Relaxed structures from a DFT study of interstitial Ar in Si2ON2 (Cmc21)

They can include metastable forms and reference structures, such as a clean host or a free molecule. Learned potentials proposed many of the starting structures, and made any amorphous part.

A periodic cell (ArN32O16Si32, charge -3, net moment 1 μB), relaxed in DD-RSH-CAM:
81
Lattice="8.8846 -5.5009 0 -8.8846 -5.5009 0 0 -5.5009 -9.712" pbc="T T T"
O 4.427 -12.711 -9.601
O 0.009 -15.521 -9.547
O -0.039 -10.018 -9.549
N -2.511 -14.412 -9.003
N 2.389 -14.402 -8.996
N -6.747 -11.7 -8.958
N -2.162 -11.697 -8.958
N 1.989 -11.658 -8.986
N 6.864 -11.655 -8.988
N -2.419 -8.898 -8.996
N 2.478 -8.916 -8.999
O 4.424 -7.825 -7.953
Si -6.065 -9.026 -7.352
Si -2.848 -9.024 -7.352
Si 3.101 -8.942 -7.383
Si 5.75 -8.938 -7.386
Si -1.642 -11.836 -7.339
Si 1.554 -11.742 -7.325
O -4.457 -9.172 -7.303
Si 1.613 -6.337 -7.339
Si -1.584 -6.238 -7.327
O -0.036 -12.034 -7.189
O 0.006 -6.532 -7.193
O 4.427 -9.762 -6.815
N 2.396 -13.056 -6.553
N -6.906 -10.305 -6.562
N -2.007 -10.303 -6.562
N 1.957 -10.264 -6.588
N 6.898 -10.261 -6.591
N -2.426 -7.552 -6.554
N -2.404 -13.097 -6.474
N 2.37 -7.599 -6.472
Ar -4.457 -10.442 -5.034
Si -1.572 -10.188 -4.9
Si 1.585 -10.185 -4.942
Si 2.821 -7.486 -4.861
Si 6.033 -7.485 -4.862
Si -6.061 -7.438 -4.896
Si -2.854 -7.437 -4.897
Si -1.615 -4.682 -4.944
Si 1.542 -4.688 -4.9
O 0 -9.997 -4.705
O -4.457 -7.3 -4.732
O -0.029 -4.496 -4.707
O 4.427 -7.452 -4.617
N -2.015 -11.671 -4.106
N 2.019 -11.65 -4.122
N -6.564 -8.884 -4.099
N -2.35 -8.883 -4.1
N 2.367 -8.934 -4.074
N 6.489 -8.932 -4.075
N 1.985 -6.171 -4.105
N -2.05 -6.147 -4.124
Si -2.878 -9.046 -2.455
Si -1.655 -6.327 -2.451
Si 1.531 -6.296 -2.454
Si 7.324 -6.294 -2.455
Si 2.849 -3.546 -2.454
O -4.457 -9.416 -2.449
Si 2.834 -9.067 -2.445
Si -7.26 -6.329 -2.449
Si -2.863 -3.564 -2.446
O 0.022 -12.069 -2.288
O 4.428 -9.278 -2.277
O -0.053 -6.569 -2.29
N -1.981 -10.31 -1.69
N 1.991 -10.334 -1.677
N -6.35 -7.556 -1.706
N -2.565 -7.554 -1.71
N 2.414 -7.566 -1.696
N 6.44 -7.564 -1.698
N -2.021 -4.832 -1.677
N 1.952 -4.811 -1.69
Si -3.321 -7.452 -0.051
Si -5.593 -7.461 -0.046
Si 2.831 -7.421 -0.04
Si -7.278 -4.757 -0.007
Si -1.635 -4.754 -0.008
Si 1.574 -4.639 -0.009
Si 7.28 -4.636 -0.009
Si -2.862 -1.918 -0.041

A periodic cell (ArN32O16Si32, charge -4), relaxed in DD-RSH-CAM:
81
Lattice="8.8846 -5.5009 0 -8.8846 -5.5009 0 0 -5.5009 -9.712" pbc="T T T"
Si -7.287 -10.263 -9.711
Si -1.628 -10.263 -9.71
Si 7.278 -10.129 -9.711
O 0.002 -15.489 -9.569
O 4.427 -12.696 -9.593
O -0.032 -9.988 -9.568
N -2.458 -14.396 -8.968
N 2.387 -14.395 -8.997
N -6.801 -11.69 -8.956
N -2.114 -11.69 -8.955
N 1.98 -11.656 -8.976
N 6.875 -11.656 -8.976
N -2.417 -8.894 -8.996
N 2.43 -8.895 -8.969
O 4.43 -7.867 -7.947
Si -6.069 -9.027 -7.354
Si -2.846 -9.027 -7.353
Si 3.112 -8.923 -7.387
Si 5.745 -8.923 -7.386
Si -1.631 -11.835 -7.348
Si 1.556 -11.738 -7.31
O -4.458 -9.167 -7.321
Si 1.602 -6.334 -7.35
Si -1.586 -6.238 -7.309
O -0.026 -12.048 -7.144
O -0.004 -6.549 -7.144
O 4.428 -9.768 -6.795
N 2.411 -13.052 -6.553
N -6.922 -10.297 -6.559
N -1.993 -10.297 -6.558
N 1.954 -10.258 -6.583
N 6.901 -10.258 -6.582
N -2.441 -7.552 -6.552
N -2.41 -13.083 -6.461
N 2.383 -7.581 -6.463
Ar -4.458 -10.481 -5.121
Si -1.573 -10.179 -4.894
Si 1.584 -10.183 -4.941
Si 2.823 -7.482 -4.851
Si -6.062 -7.441 -4.889
Si -2.854 -7.441 -4.888
Si -1.614 -4.683 -4.94
Si 1.543 -4.679 -4.895
Si 6.034 -7.482 -4.85
O 0.001 -9.992 -4.687
O -4.458 -7.29 -4.723
O -0.03 -4.493 -4.688
O 4.428 -7.459 -4.587
N -2.017 -11.665 -4.098
N 2.011 -11.648 -4.125
N -6.567 -8.883 -4.103
N -2.348 -8.883 -4.1
N 2.367 -8.933 -4.069
N 6.489 -8.934 -4.068
N 1.987 -6.164 -4.099
N -2.042 -6.147 -4.124
O -4.459 -9.493 -2.651
Si -7.268 -6.32 -2.451
Si -1.647 -6.321 -2.45
Si -2.916 -9.053 -2.443
Si 2.833 -9.065 -2.438
Si 1.542 -6.285 -2.447
Si 7.312 -6.284 -2.446
Si -2.862 -3.564 -2.437
Si 2.884 -3.554 -2.446
O 0.012 -12.058 -2.285
O 4.428 -9.275 -2.27
O -0.043 -6.561 -2.288
N -2.003 -10.311 -1.677
N 1.985 -10.328 -1.678
N -6.359 -7.559 -1.745
N -2.557 -7.557 -1.743
N 2.419 -7.56 -1.691
N 6.435 -7.56 -1.691
N -2.014 -4.827 -1.677
N 1.969 -4.81 -1.678
Si -5.542 -7.547 -0.13
Si -3.373 -7.545 -0.125
Si 2.83 -7.414 -0.033
Si 1.576 -4.628 0.001
Si -2.86 -1.913 -0.032

A periodic cell (ArN32O16Si32, charge -2), relaxed in r2SCAN:
81
Lattice="8.8846 -5.5009 0 -8.8846 -5.5009 0 0 -5.5009 -9.712" pbc="T T T"
Si -5.617 -12.881 -9.654
Si -3.297 -12.881 -9.653
O -0.027 -15.402 -9.498
O 4.428 -12.63 -9.535
O -0.002 -9.901 -9.499
N -2.586 -14.44 -9.003
N 2.411 -14.406 -9.02
N -6.832 -11.676 -8.998
N -2.082 -11.676 -8.998
N 1.949 -11.672 -9.003
N 6.906 -11.672 -9.004
N -2.44 -8.905 -9.019
N 2.556 -8.938 -9.003
O -4.455 -12.765 -8.312
Si -1.648 -11.84 -7.352
Si -6.063 -9.048 -7.369
Si -2.852 -9.048 -7.369
Si 1.618 -6.34 -7.352
Si 1.538 -11.807 -7.342
O -4.457 -9.252 -7.306
Si 2.913 -9.062 -7.334
Si 5.942 -9.061 -7.334
Si -1.568 -6.306 -7.342
O -0.047 -12.116 -7.146
O 0.016 -6.616 -7.147
O 4.427 -9.53 -6.927
N 2.431 -13.068 -6.566
N -6.927 -10.314 -6.574
N -1.988 -10.314 -6.573
N 1.929 -10.314 -6.58
N 6.926 -10.314 -6.58
N -2.461 -7.567 -6.566
N -2.451 -13.111 -6.512
N 2.422 -7.61 -6.512
Ar -4.459 -10.439 -4.989
Si -1.584 -10.188 -4.899
Si 1.561 -10.208 -4.907
Si 2.826 -7.498 -4.87
Si 6.029 -7.498 -4.87
Si -6.063 -7.441 -4.891
Si -2.852 -7.441 -4.891
Si -1.591 -4.707 -4.907
Si 1.554 -4.687 -4.9
O -0.013 -9.922 -4.672
O -4.457 -7.216 -4.698
O -0.017 -4.421 -4.673
O 4.427 -7.442 -4.578
N -1.993 -11.693 -4.133
N 1.955 -11.685 -4.124
N 2.404 -8.965 -4.101
N 6.451 -8.965 -4.1
N -6.527 -8.896 -4.101
N -2.387 -8.896 -4.1
N -1.986 -6.184 -4.124
N 1.963 -6.192 -4.132
Si 2.84 -9.098 -2.454
Si 1.561 -6.317 -2.463
Si 7.293 -6.316 -2.464
Si -2.87 -3.596 -2.454
Si -2.865 -9.027 -2.438
Si -7.3 -6.364 -2.431
Si -1.615 -6.363 -2.431
Si 2.834 -3.526 -2.439
O -4.458 -9.387 -2.311
O -0.018 -12.136 -2.247
O 4.427 -9.406 -2.236
O -0.013 -6.635 -2.247
N -1.981 -10.321 -1.706
N 1.923 -10.329 -1.704
N -6.402 -7.567 -1.666
N -2.513 -7.567 -1.665
N 2.483 -7.57 -1.724
N 6.371 -7.569 -1.724
N -1.954 -4.827 -1.704
N 1.952 -4.821 -1.706
Si 2.842 -7.418 -0.053
Si -2.872 -1.917 -0.053
Si -7.328 -4.717 -0.034
Si -1.586 -4.717 -0.034
Si 1.596 -4.636 -0.031
Si 7.26 -4.636 -0.031
